Relaxed structures from a DFT study of interstitial Ni in BaTiO3 (P4mm)

They can include metastable forms and reference structures, such as a clean host or a free molecule. Learned potentials proposed many of the starting structures, and made any amorphous part.

A periodic cell (Ba12NiO36Ti12, charge +2), relaxed in r2SCAN:
61
Lattice="-3.972 -7.944 -4.1134 3.972 -7.944 4.1134 -7.944 3.972 4.1134" pbc="T T T"
Ti -6.008 -5.914 -2.191
O -2.016 -11.878 -2.036
O -3.957 -9.811 -2.005
O -5.834 -7.945 -1.99
Ni -3.966 -7.945 -2.032
O -2.099 -7.941 -1.984
O -3.97 -6.078 -1.98
O -7.91 -5.999 -2.027
O -2.027 -4.005 -2.031
Ba -3.964 -11.87 -0.018
Ba -0.047 -7.937 -0.021
Ba -7.952 -3.982 -0.043
Ba -3.972 -4.018 -0.013
O -1.974 -13.903 0.097
O -5.928 -9.905 0.129
O -9.927 -5.953 0.08
O -5.939 -2.013 0.126
O -1.972 -1.988 0.092
O -1.984 -9.932 0.179
O -5.958 -5.956 0.176
O -1.98 -5.95 0.175
Ba -3.955 -7.924 0.481
Ti -9.887 -6.011 1.908
Ti -2.033 -2.031 1.929
Ti -9.893 -1.948 1.92
Ti -5.966 -9.933 1.956
Ti -1.953 -9.948 2.004
O 1.94 -7.939 2.017
Ti -5.981 -5.916 2.005
Ti -1.943 -5.937 2.01
Ti -5.964 -1.991 1.956
O -1.948 -11.957 2.125
O -5.926 -11.933 2.053
O 0.011 -9.962 2.12
O -7.979 -5.919 2.107
O 0.021 -5.927 2.105
O -5.96 -3.952 2.136
O -1.933 -3.931 2.12
O -7.971 -2.009 2.082
O -3.937 -1.965 2.093
O -5.95 -0.008 2.084
O -3.958 -9.959 2.164
O -5.982 -7.94 2.164
O -1.934 -7.943 2.178
O -3.957 -5.913 2.175
Ba -7.966 -7.964 4.059
Ba 0.025 -7.955 4.072
Ba -3.966 -7.944 4.11
Ba -3.972 -3.964 4.058
Ba -7.956 0.014 4.054
Ba -3.935 -0.004 4.081
O -5.985 -9.957 4.213
O -6.004 -5.97 4.202
O -1.94 -5.953 4.2
O -5.978 -1.954 4.182
Ti -6.009 -5.98 6.022
Ti -1.976 -5.997 6.026
Ti -5.997 -1.979 6.008
O -3.974 -6.008 6.13
O -3.987 -1.959 6.151
Ba -3.994 -3.991 7.77

A periodic cell (Ba12NiO36Ti12, charge +4, atomic moments summing to 1.8 μB), relaxed in r2SCAN:
61
Lattice="-3.972 -7.944 -4.1134 3.972 -7.944 4.1134 -7.944 3.972 4.1134" pbc="T T T"
Ti -6.084 -5.869 -2.151
O -3.974 -9.734 -1.985
O -5.781 -7.946 -1.971
Ni -3.981 -7.945 -2.013
O -2.182 -7.942 -1.98
O -3.985 -6.157 -1.972
O -7.933 -6.006 -2.014
O -2.052 -4.004 -2.023
Ba -3.984 -11.885 -0.004
Ba -0.05 -7.937 -0.018
Ba -7.971 -3.973 -0.039
Ba -3.989 -4.003 -0.009
O -1.978 -13.925 0.142
O -5.937 -9.898 0.103
O -5.962 -5.97 0.148
O -9.966 -5.938 0.12
O -5.954 -2.008 0.122
O -1.975 -1.969 0.136
O -2.01 -9.923 0.157
O -2.006 -5.957 0.153
Ba -3.972 -7.925 0.535
Ti -9.842 -6.056 1.942
Ti -5.974 -1.971 1.946
Ti -5.995 -9.927 1.951
Ti -1.974 -9.941 2.001
O 1.923 -7.947 2.01
Ti -1.933 -5.955 2.004
Ti -5.96 -5.891 2.005
Ti -2.097 -2.081 1.964
Ti -9.852 -1.892 1.952
O -1.952 -11.951 2.126
O -0.002 -9.959 2.112
O -7.993 -5.919 2.104
O 0.004 -5.931 2.1
O -5.98 -3.962 2.119
O -1.939 -3.936 2.117
O 1.931 -3.945 2.085
O -7.988 -2.015 2.088
O -3.96 -1.961 2.097
O -5.969 -0.015 2.085
O -3.966 -9.965 2.164
O -6.002 -7.96 2.162
O -1.944 -7.937 2.173
O -3.986 -5.91 2.169
Ba -7.975 -7.968 4.063
Ba 0.002 -7.952 4.068
Ba -3.979 -7.936 4.111
Ba -3.993 -3.973 4.061
Ba -7.965 0.023 4.058
Ba -3.964 -0.003 4.092
O -6.014 -9.971 4.243
O -6.022 -5.973 4.19
O -1.959 -5.956 4.189
O -5.997 -1.957 4.18
Ti -6.042 -5.956 6.005
Ti -2.027 -5.99 6.01
Ti -6.012 -1.988 5.993
O -3.987 -6.009 6.128
O -4 -1.963 6.144
O -1.969 -3.992 6.158
Ba -4.012 -3.991 7.737

A periodic cell (Ba12NiO36Ti12), relaxed in r2SCAN:
61
Lattice="-3.972 -7.944 -4.1134 3.972 -7.944 4.1134 -7.944 3.972 4.1134" pbc="T T T"
Ti -5.929 -5.98 -2.187
O -3.996 -9.93 -2.005
O -5.972 -7.933 -2.042
O -3.98 -5.972 -2.021
O -7.93 -5.943 -2.041
O -1.988 -7.932 -1.56
Ba -7.633 -3.966 -0.148
Ba -4.035 -7.95 0.019
Ba -3.944 -3.965 -0.027
O -2.008 -13.88 0.074
O -1.966 -10.017 0.074
O -5.972 -9.907 0.104
O -5.933 -5.989 0.122
O -1.986 -5.853 0.111
O -9.937 -5.831 0.051
O -2.028 -2.022 0.113
O -5.92 -1.942 0.11
Ni -9.944 -3.984 0.781
Ti -1.963 -9.917 1.902
Ti -5.973 -9.978 1.967
O -1.975 -7.939 2.043
O 1.923 -7.939 2.029
Ti -5.953 -5.989 1.993
Ti -1.989 -5.949 1.954
Ti -5.936 -1.971 1.985
Ti -1.985 -2.003 1.983
O -1.916 -11.921 2.062
O -3.94 -9.94 2.061
O 0.002 -9.933 2.066
O -5.956 -7.948 2.133
O -7.939 -5.957 2.097
O -3.964 -5.966 2.103
Ti -9.918 -5.944 2.065
O -0.013 -5.933 2.081
O -5.939 -3.955 2.078
O -2.004 -3.951 2.137
Ti -9.914 -2.005 2.061
O -7.94 -1.977 2.101
O -3.986 -1.965 2.116
O -5.963 0.034 2.124
Ba 3.651 -7.963 3.929
Ba -7.923 -8.001 4.068
Ba -3.974 -7.984 4.083
Ba -0.037 -7.942 4.073
Ba -7.882 -3.956 4.115
Ba -3.978 -3.974 4.066
Ba -0.01 -3.984 4.074
Ba -7.938 0.048 4.075
Ba -3.983 0.033 4.078
O -5.955 -10.067 4.171
O -5.962 -5.965 4.164
O -1.989 -5.978 4.205
O -5.965 -1.964 4.172
Ti -5.982 -6.006 6.007
Ti -5.985 -1.944 6.016
O -5.969 -7.927 6.148
Ti -1.979 -5.949 6.075
O -1.992 -3.96 6.127
O -5.967 -0.011 6.148
O -4.001 -5.95 6.168
O -3.996 -1.993 6.175

A periodic cell (Ba12NiO36Ti12, atomic moments summing to 1.9 μB), relaxed in r2SCAN:
61
Lattice="-3.972 -7.944 -4.1134 3.972 -7.944 4.1134 -7.944 3.972 4.1134" pbc="T T T"
Ti -5.971 -5.945 -2.17
Ni -3.985 -7.95 -2.061
O -1.998 -11.895 -2.035
O -3.963 -9.936 -2.001
O -5.97 -7.944 -1.991
O -1.991 -7.943 -1.986
O -7.923 -5.968 -2.024
O -3.974 -5.957 -1.976
O -2.007 -3.988 -2.033
Ba -3.952 -11.886 -0.016
Ba -0.034 -7.938 -0.021
Ba -7.95 -3.982 -0.033
Ba -3.963 -4.002 -0.005
O -1.967 -13.909 0.099
O -5.93 -9.907 0.114
O -9.935 -5.948 0.082
O -5.943 -2.007 0.112
O -1.967 -1.981 0.093
O -1.981 -9.932 0.162
O -5.956 -5.958 0.157
O -1.978 -5.951 0.159
Ba -3.947 -7.927 0.424
Ti -9.914 -5.979 1.931
Ti -9.912 -1.983 1.941
Ti -2.005 -1.997 1.949
O -5.93 -11.922 2.046
Ti -1.954 -9.958 2.01
Ti -5.954 -9.93 1.961
O 1.938 -7.939 2.021
Ti -5.99 -5.926 2.009
Ti -1.948 -5.926 2.016
Ti -5.954 -1.99 1.968
O -1.974 -11.939 2.122
O 0.008 -9.963 2.122
O -7.973 -5.949 2.107
O 0.018 -5.93 2.11
O -5.975 -3.961 2.126
O -1.965 -3.946 2.121
O -7.967 -1.985 2.085
O -3.95 -1.994 2.099
O -5.946 0 2.083
O -3.962 -9.949 2.157
O -5.977 -7.946 2.151
O -1.939 -7.941 2.167
O -3.958 -5.926 2.168
Ba -7.963 -7.966 4.067
Ba -3.965 -7.952 4.118
Ba 0.029 -7.956 4.081
Ba -3.977 -3.967 4.052
Ba -7.958 0.012 4.064
Ba -3.95 0.004 4.082
O -5.986 -9.957 4.212
O -5.998 -5.971 4.192
O -1.947 -5.954 4.193
O -5.978 -1.956 4.176
Ti -5.988 -5.989 6.032
Ti -1.947 -5.99 6.04
Ti -5.984 -1.964 6.02
O -3.982 -6.004 6.135
O -3.989 -1.959 6.148
Ba -3.987 -3.985 7.784

A periodic cell (Ba12NiO36Ti12, charge +1, atomic moments summing to 1 μB), relaxed in r2SCAN:
61
Lattice="-3.972 -7.944 -4.1134 3.972 -7.944 4.1134 -7.944 3.972 4.1134" pbc="T T T"
Ti -5.955 -5.97 -2.168
O -3.974 -5.981 -2.051
O -2.001 -11.899 -2.028
O -3.993 -9.93 -2.022
O -5.986 -7.938 -2.006
O -7.932 -5.931 -1.986
O -2.001 -3.975 -2.04
O -1.986 -7.943 -1.929
Ba -7.509 -3.957 -0.056
Ba -3.99 -7.954 -0.04
Ba -7.926 -7.922 -0.012
Ba -3.939 -3.974 -0.034
O -2.047 -13.877 0.095
O -5.957 -9.966 0.149
O -1.976 -9.93 0.053
O -5.892 -5.996 0.134
O -9.946 -5.935 0.104
O -1.997 -5.931 0.083
O -2.066 -2.033 0.138
Ni -9.929 -3.958 0.235
O -5.884 -1.931 0.155
Ti -1.973 -9.901 1.89
Ti -1.993 -5.957 1.931
Ti -5.971 -9.939 1.991
O 1.904 -7.935 2.012
Ti -9.927 -5.973 1.998
Ti -5.928 -6 2.004
Ti -9.92 -1.975 1.987
Ti -5.913 -1.972 2.02
Ti -2.005 -2.024 1.992
O -1.915 -11.908 2.051
O -7.971 -9.934 2.091
O -3.925 -9.938 2.089
O 0.003 -9.934 2.054
O -5.943 -7.962 2.126
O -1.965 -7.934 2.078
O -7.931 -5.96 2.078
O -3.949 -5.979 2.119
O -0.015 -5.926 2.077
O -5.912 -3.96 2.124
O -2.006 -3.974 2.122
O -7.945 -1.982 2.088
O -5.954 0.04 2.142
O -3.974 -1.971 2.166
O -5.965 -11.902 2.261
Ba 3.527 -7.969 4.008
Ba -7.962 -7.983 4.069
Ba -3.939 -7.97 4.093
Ba -0.045 -7.939 4.075
Ba -7.936 -3.96 4.055
Ba -3.975 -3.984 4.106
Ba -0.009 -3.976 4.1
Ba -7.969 0.027 4.074
O -5.947 -9.933 4.201
O -5.962 -5.989 4.166
O -5.975 -1.947 4.19
O -1.979 -5.926 4.269
Ti -5.992 -5.993 6.001
Ti -5.999 -1.959 6.025
Ti -1.977 -5.97 6.108
O -4.018 -5.949 6.204

A periodic cell (Ba12NiO36Ti12, charge +3, atomic moments summing to 0.9 μB), relaxed in r2SCAN:
61
Lattice="-3.972 -7.944 -4.1134 3.972 -7.944 4.1134 -7.944 3.972 4.1134" pbc="T T T"
Ti -6.023 -5.869 -2.185
O -2.019 -11.89 -2.04
O -3.957 -9.81 -2.001
O -5.739 -7.946 -1.984
Ni -3.966 -7.946 -2.026
O -2.194 -7.943 -1.981
O -3.969 -6.082 -1.972
O -7.9 -6.008 -2.02
O -2.034 -3.998 -2.027
Ba -3.977 -11.875 -0.012
Ba -7.901 -7.954 -0.031
Ba -0.05 -7.936 -0.028
Ba -7.956 -3.973 -0.034
Ba -3.983 -4.013 -0.011
O -1.971 -13.912 0.11
O -5.926 -9.896 0.117
O -9.925 -5.947 0.091
O -5.939 -2.008 0.125
O -1.972 -1.979 0.106
O -1.987 -9.924 0.172
O -5.961 -5.965 0.168
O -1.981 -5.958 0.168
Ba -3.962 -7.92 0.521
Ti -5.972 -9.935 1.948
Ti -9.871 -6.056 1.913
Ti -2.044 -2.082 1.935
Ti -5.962 -1.99 1.949
Ti -9.879 -1.894 1.927
Ti -1.952 -9.936 1.999
O 1.941 -7.945 2.01
Ti -1.93 -5.954 2.006
Ti -5.975 -5.912 2.001
O -5.922 -11.931 2.051
O -1.946 -11.949 2.119
O 0.013 -9.958 2.117
O -7.992 -5.911 2.108
O 0.022 -5.931 2.099
O -5.961 -3.954 2.132
O -1.927 -3.941 2.109
O -7.981 -2.016 2.086
O -3.93 -1.958 2.096
O -5.946 -0.01 2.085
O -3.954 -9.958 2.163
O -5.986 -7.944 2.169
O -1.934 -7.943 2.18
O -3.962 -5.912 2.173
Ba -7.946 0.017 4.044
Ba -7.957 -7.96 4.057
Ba 0.026 -7.951 4.075
Ba -3.965 -7.937 4.119
Ba -3.962 -3.968 4.06
O -5.985 -9.963 4.227
O -6.006 -5.964 4.198
O -1.938 -5.957 4.194
O -5.978 -1.96 4.18
Ti -6.02 -5.962 6.012
Ti -1.987 -5.998 6.016
Ti -5.999 -1.993 5.999
O -3.972 -6.005 6.128
O -3.99 -1.961 6.15
Ba -3.986 -3.994 7.743

A periodic cell (Ba26NiO78Ti26, charge +2), relaxed in r2SCAN:
131
Lattice="11.9159 3.972 0 0 11.9159 -4.1134 3.972 0 12.3402" pbc="T T T"
Ti 2.041 9.88 -2.168
Ti 9.945 9.909 -2.152
Ti 9.879 13.845 -2.18
Ti 5.987 9.944 -2.141
O 1.95 7.983 -1.994
O 5.944 7.97 -1.988
O 11.915 9.941 -1.992
O 3.938 9.978 -1.996
O 7.945 9.96 -1.997
O 1.865 11.918 -1.967
O 5.965 11.934 -1.986
O 9.964 11.953 -1.999
O 7.97 13.933 -2.008
O 11.911 14.022 -1.974
Ba 3.975 3.982 -0.039
Ba 7.939 3.971 -0.05
Ba 3.97 7.948 -0.016
Ba 11.915 7.939 -0.044
Ba 7.926 7.955 -0.033
Ba 3.951 11.916 0.006
Ba 7.94 11.918 -0.011
Ba 11.913 11.946 0.001
O 1.98 1.977 0.109
O 5.953 1.981 0.129
O 9.938 5.949 0.089
O 1.979 5.956 0.127
O 5.959 5.95 0.119
O 5.95 9.929 0.117
O 9.934 9.932 0.12
O 1.981 9.931 0.182
O 9.928 13.906 0.18
Ti 2.032 2.041 1.939
Ti 9.868 6.008 1.926
Ti 5.953 1.985 1.964
Ti 5.914 5.948 1.957
Ti 1.958 5.981 1.961
Ti 2.015 9.901 2.02
Ti 5.966 9.923 1.96
Ti 9.927 9.954 1.955
Ti 9.892 13.884 2.015
O 3.946 1.952 2.112
O 1.952 3.934 2.115
O 5.949 3.953 2.117
O 10.047 3.971 2.134
Ni 11.914 3.972 2.091
O 11.915 5.839 2.135
O 3.974 5.925 2.107
O 7.978 5.909 2.101
O 1.996 7.909 2.131
O 5.971 7.912 2.104
O 9.964 7.904 2.105
O 3.985 9.898 2.13
O 7.956 9.9 2.101
O 11.918 9.915 2.113
O 5.958 11.904 2.106
O 9.92 11.887 2.132
O 7.937 13.883 2.13
O 11.914 13.864 2.184
O 13.932 15.881 2.191
Ba 3.974 3.969 4.101
Ba 7.964 3.973 4.114
Ba 3.982 7.921 4.091
Ba 7.951 7.928 4.08
Ba 11.911 7.918 4.117
Ba 3.984 11.91 4.057
Ba 7.937 11.899 4.091
Ba 11.901 11.896 4.097
O 5.96 1.987 4.233
O 5.969 5.951 4.225
O 5.981 9.902 4.19
O 9.928 9.91 4.233
O 13.901 9.912 4.231
O 9.91 13.885 4.242
O 13.896 13.864 4.209
O 1.983 1.987 4.295
O 9.931 5.956 4.296
Ba 11.914 3.977 4.616
Ti 5.988 9.88 6.02
Ti 13.871 13.855 6.034
Ti 5.962 1.985 6.076
Ti 5.953 5.94 6.063
Ti 9.891 6.004 6.131
Ti 13.93 6 6.132
O 3.974 9.894 6.149
Ti 9.928 9.933 6.066
Ti 13.898 9.921 6.066
O 5.993 11.924 6.147
Ti 9.913 13.895 6.07
O 3.987 1.998 6.245
O 5.969 3.979 6.219
O 3.978 5.969 6.22
O 7.934 5.974 6.249
O 5.97 7.946 6.209
O 13.915 7.962 6.25
O 7.942 9.922 6.213
O 11.914 9.926 6.226
O 9.917 11.914 6.23
O 13.889 11.912 6.218
O 11.91 13.89 6.215
O 9.898 3.967 6.304
O 11.915 5.992 6.304
O 9.915 7.958 6.254
Ba 3.975 11.911 7.767
Ba 3.983 3.988 8.201
Ba 7.942 3.986 8.207
Ba 3.977 7.947 8.177
Ba 7.941 7.95 8.209
Ba 11.901 7.965 8.211
Ba 7.937 11.91 8.181
Ba 11.901 11.903 8.187
O 5.976 2.007 8.314
Ba 11.9 3.974 8.263
O 13.899 5.995 8.327
O 5.949 9.94 8.336
O 13.907 13.904 8.327
O 5.952 5.976 8.36
O 9.909 5.982 8.367
O 9.918 9.944 8.365
O 13.905 9.949 8.36
Ti 5.98 1.999 10.137
Ti 5.948 5.937 10.189
Ti 9.908 5.97 10.2
Ti 13.868 5.983 10.152
O 3.976 2.029 10.27
O 7.941 2.003 10.336
O 5.965 3.99 10.329
O 9.928 3.981 10.339
O 13.868 3.98 10.261
O 11.913 5.987 10.328
O 13.892 7.968 10.335
O 7.933 5.985 10.352

A periodic cell (Ba26NiO78Ti26, charge +4, atomic moments summing to 1.8 μB), relaxed in r2SCAN:
131
Lattice="11.9159 3.972 0 0 11.9159 -4.1134 3.972 0 12.3402" pbc="T T T"
Ti 2.09 9.869 -2.161
Ti 6.008 9.95 -2.153
Ti 9.952 9.909 -2.163
Ti 9.835 13.834 -2.174
O 1.942 7.988 -1.996
O 5.947 7.968 -2.001
O 11.918 9.937 -2
O 3.946 9.982 -2.004
O 7.952 9.965 -2.008
O 1.855 11.921 -1.963
O 5.967 11.936 -1.999
O 9.976 11.96 -2.003
O 7.966 13.938 -2.017
O 11.911 14.106 -1.97
Ba 3.978 3.989 -0.06
Ba 7.936 3.976 -0.067
Ba 11.915 7.943 -0.055
Ba 7.923 7.958 -0.052
Ba 3.976 7.943 -0.022
Ba 3.962 11.913 0.007
Ba 7.937 11.909 -0.015
Ba 11.912 11.934 -0.002
O 1.969 1.977 0.119
O 5.954 1.982 0.121
O 9.948 5.949 0.101
O 1.979 5.954 0.118
O 5.958 5.95 0.108
O 5.952 9.93 0.105
O 9.932 9.929 0.111
O 1.971 9.934 0.162
O 9.936 13.908 0.158
Ti 5.955 1.987 1.949
Ti 2.078 2.055 1.94
Ti 5.898 5.944 1.941
Ti 1.954 5.98 1.947
Ti 9.822 6.022 1.927
Ti 5.969 9.912 1.942
Ti 9.927 9.954 1.941
Ti 2.019 9.888 2.005
Ti 9.894 13.88 2
O 3.948 1.952 2.103
O 1.939 3.932 2.107
O 5.947 3.955 2.102
O 10.055 3.973 2.135
Ni 11.913 3.974 2.1
O 11.915 5.758 2.137
O 3.967 5.925 2.092
O 7.969 5.909 2.089
O 1.993 7.919 2.112
O 5.966 7.919 2.087
O 9.972 7.901 2.097
O 3.979 9.907 2.11
O 7.953 9.903 2.087
O 11.915 9.922 2.098
O 5.955 11.917 2.09
O 9.914 11.894 2.113
O 11.912 13.868 2.175
Ba 3.982 11.913 4.031
Ba 3.981 3.978 4.089
Ba 7.96 3.977 4.107
Ba 3.981 7.923 4.067
Ba 7.944 7.936 4.064
Ba 11.911 7.933 4.105
Ba 7.935 11.903 4.072
Ba 11.896 11.899 4.078
O 5.96 1.992 4.22
O 5.967 5.956 4.212
O 5.979 9.904 4.177
O 9.924 9.912 4.222
O 13.901 9.917 4.219
O 9.908 13.885 4.23
O 13.897 13.865 4.194
O 1.974 1.993 4.276
O 9.937 5.96 4.275
Ba 11.916 3.979 4.648
Ti 5.956 5.949 6.045
Ti 5.976 9.895 5.997
Ti 9.921 9.944 6.05
Ti 13.896 9.93 6.049
Ti 13.864 13.866 6.012
Ti 5.968 1.98 6.056
Ti 9.9 6.011 6.116
Ti 13.942 6.001 6.119
O 3.98 9.887 6.138
O 5.994 11.914 6.137
Ti 9.906 13.909 6.054
O 3.98 2.015 6.225
O 7.935 1.978 6.222
O 5.967 3.987 6.207
O 3.977 5.974 6.209
O 7.932 5.979 6.231
O 5.972 7.945 6.2
O 9.909 7.957 6.239
O 13.915 7.969 6.236
O 7.942 9.916 6.205
O 11.913 9.923 6.212
O 9.916 11.908 6.219
O 13.891 11.91 6.208
O 11.916 13.88 6.205
O 9.891 3.97 6.292
O 13.931 3.982 6.294
O 11.904 6.006 6.294
Ba 3.971 11.914 7.744
Ba 3.984 3.994 8.199
Ba 7.944 3.99 8.203
Ba 3.977 7.947 8.177
Ba 7.946 7.95 8.206
Ba 11.901 7.969 8.211
Ba 7.936 11.913 8.173
Ba 11.899 11.902 8.176
O 5.977 2.008 8.3
Ba 11.896 3.979 8.262
O 13.898 5.998 8.314
O 13.918 13.907 8.342
O 5.953 5.981 8.353
O 9.908 5.984 8.355
O 5.939 9.942 8.352
O 9.92 9.946 8.357
O 13.907 9.952 8.353
Ti 5.976 2.012 10.115
Ti 13.866 5.996 10.133
O 13.87 3.968 10.248
Ti 5.949 5.939 10.178
Ti 9.906 5.983 10.185
O 3.981 2.022 10.257
O 7.943 1.994 10.329
O 5.969 3.983 10.318
O 9.931 3.973 10.328
O 7.934 5.986 10.341
O 11.919 5.98 10.32
O 13.896 7.961 10.324

A periodic cell (Ba26NiO78Ti26, charge +3, atomic moments summing to 0.9 μB), relaxed in r2SCAN:
131
Lattice="11.9159 3.972 0 0 11.9159 -4.1134 3.972 0 12.3402" pbc="T T T"
Ti 2.055 9.833 -2.163
Ti 9.955 9.885 -2.159
Ti 9.865 13.8 -2.179
Ti 6.003 9.945 -2.149
O 1.943 7.982 -1.996
O 5.938 7.975 -1.993
O 11.909 9.943 -1.996
O 3.921 9.992 -1.996
O 7.937 9.961 -2.003
O 1.778 11.916 -1.96
O 5.965 11.939 -1.988
O 9.965 11.956 -2.002
O 7.976 13.946 -2.008
O 11.903 14.033 -1.97
Ba 7.934 3.974 -0.053
Ba 11.916 7.939 -0.05
Ba 3.983 3.985 -0.047
Ba 3.976 7.947 -0.016
Ba 7.921 7.954 -0.042
Ba 3.961 11.916 0.01
Ba 7.932 11.917 -0.015
Ba 11.911 11.949 0.002
O 1.98 1.969 0.124
O 5.954 1.984 0.127
O 5.962 5.95 0.114
O 9.941 5.941 0.097
O 1.978 5.958 0.122
O 5.951 9.929 0.115
O 9.935 9.934 0.113
O 1.978 9.939 0.167
O 9.925 13.913 0.166
Ti 2.047 2.087 1.948
Ti 9.856 6.054 1.929
Ti 9.924 9.976 1.946
Ti 5.955 1.987 1.958
Ti 5.902 5.949 1.953
Ti 1.949 6.003 1.955
Ti 2.022 9.916 2.014
Ti 5.97 9.921 1.957
Ti 9.886 13.899 2.007
O 3.939 1.942 2.115
O 1.949 3.933 2.113
O 5.949 3.947 2.115
O 10.127 3.973 2.139
Ni 11.911 3.972 2.104
O 11.917 5.828 2.141
O 3.981 5.926 2.102
O 7.995 5.895 2.102
O 1.995 7.908 2.121
O 5.975 7.907 2.099
O 9.971 7.905 2.1
O 3.982 9.896 2.124
O 7.957 9.901 2.095
O 11.922 9.916 2.107
O 5.954 11.9 2.099
O 9.92 11.885 2.119
O 7.936 13.881 2.122
O 11.912 13.862 2.18
O 13.933 15.874 2.188
Ba 3.979 3.972 4.101
Ba 7.955 3.973 4.111
Ba 3.984 7.924 4.089
Ba 7.946 7.93 4.08
Ba 11.911 7.921 4.12
Ba 3.982 11.909 4.053
Ba 7.935 11.902 4.086
Ba 11.898 11.901 4.094
O 5.959 1.987 4.23
O 5.969 5.95 4.223
O 5.981 9.904 4.19
O 9.929 9.913 4.227
O 13.9 9.915 4.227
O 9.909 13.885 4.236
O 13.894 13.863 4.203
O 1.983 1.977 4.281
O 9.931 5.946 4.283
Ba 11.914 3.981 4.655
Ti 5.99 9.872 6.02
Ti 13.87 13.851 6.028
Ti 5.961 1.982 6.07
Ti 5.95 5.937 6.06
Ti 9.884 6.015 6.123
Ti 13.934 6.011 6.127
O 3.971 9.898 6.147
Ti 9.926 9.94 6.059
Ti 13.896 9.927 6.059
O 5.993 11.934 6.146
Ti 9.913 13.9 6.065
O 3.984 1.998 6.239
O 5.97 3.979 6.211
O 3.977 5.97 6.216
O 7.935 5.971 6.241
O 5.967 7.951 6.209
O 9.915 7.954 6.241
O 13.916 7.958 6.236
O 7.939 9.926 6.208
O 11.913 9.923 6.216
O 9.914 11.915 6.224
O 13.89 11.915 6.216
O 11.911 13.894 6.21
O 9.894 3.958 6.301
O 11.915 5.991 6.3
Ba 3.974 11.911 7.742
Ba 3.985 3.986 8.196
Ba 7.944 3.986 8.206
Ba 3.976 7.948 8.171
Ba 7.944 7.95 8.199
Ba 11.9 7.964 8.203
Ba 7.944 11.914 8.179
Ba 11.899 11.902 8.176
O 5.977 2.008 8.308
Ba 11.899 3.978 8.269
O 13.9 5.997 8.321
O 5.945 9.954 8.346
O 13.906 13.918 8.335
O 5.951 5.974 8.356
O 9.907 5.982 8.358
O 9.917 9.946 8.359
O 13.905 9.946 8.354
Ti 5.982 1.984 10.13
Ti 13.864 5.969 10.145
Ti 5.95 5.912 10.184
Ti 9.905 5.973 10.191
O 3.977 2.032 10.268
O 7.94 2.006 10.333
O 5.964 3.994 10.33
O 9.932 3.985 10.337
O 13.867 3.986 10.261
O 7.931 5.987 10.347
O 11.915 5.989 10.323
O 13.893 7.971 10.332

A periodic cell (Ba12NiO36Ti12, charge +4, net moment 2 μB), relaxed in HSE06:
61
Lattice="-3.972 -7.944 -4.1134 3.972 -7.944 4.1134 -7.944 3.972 4.1134" pbc="T T T"
Ti -6.095 -5.853 -2.178
O -2.041 -11.886 -2.024
O -3.974 -9.713 -1.977
O -5.747 -7.945 -1.966
Ni -3.979 -7.945 -2.01
O -2.21 -7.943 -1.962
O -3.981 -6.177 -1.956
O -7.922 -6.008 -2.011
O -2.054 -4.009 -2.018
Ba -7.974 -3.964 -0.065
Ba -3.992 -11.882 -0.012
Ba -0.047 -7.939 -0.027
Ba -3.991 -4.002 -0.015
O -5.94 -9.899 0.127
O -9.96 -5.945 0.144
O -5.953 -2.008 0.15
O -1.98 -13.919 0.162
O -2.005 -9.927 0.187
O -5.966 -5.962 0.18
O -2 -5.956 0.188
O -1.976 -1.972 0.16
Ba -3.978 -7.921 0.571
Ti -6.004 -9.927 1.92
Ti -9.829 -6.074 1.919
Ti -2.111 -2.1 1.94
Ti -5.977 -1.965 1.921
Ti -9.839 -1.874 1.926
Ti -1.975 -9.944 1.973
O 1.93 -7.949 2.013
Ti -1.921 -5.957 1.982
Ti -5.962 -5.872 1.977
O -1.948 -11.955 2.13
O 0.002 -9.958 2.121
O -8 -5.915 2.112
O 0.004 -5.932 2.105
O -5.981 -3.961 2.128
O -1.934 -3.931 2.123
O -7.99 -2.019 2.094
O -3.954 -1.957 2.104
O -5.968 -0.018 2.085
O -3.957 -9.959 2.159
O -6 -7.971 2.156
O -1.95 -7.936 2.168
O -3.993 -5.918 2.171
Ba -7.966 -7.971 4.039
Ba -0.004 -7.949 4.049
Ba -3.996 -3.978 4.035
Ba -7.961 0.025 4.036
Ba -3.983 -7.933 4.099
Ba -3.962 -0.003 4.081
O -6.028 -5.973 4.218
O -1.958 -5.96 4.211
O -6 -1.956 4.209
O -6.01 -9.969 4.272
Ti -6.057 -5.955 5.984
Ti -2.034 -5.993 5.985
Ti -6.015 -1.992 5.974
O -3.979 -6.001 6.13
O -4.002 -1.974 6.148
O -1.976 -3.995 6.164
Ba -4.009 -3.993 7.717
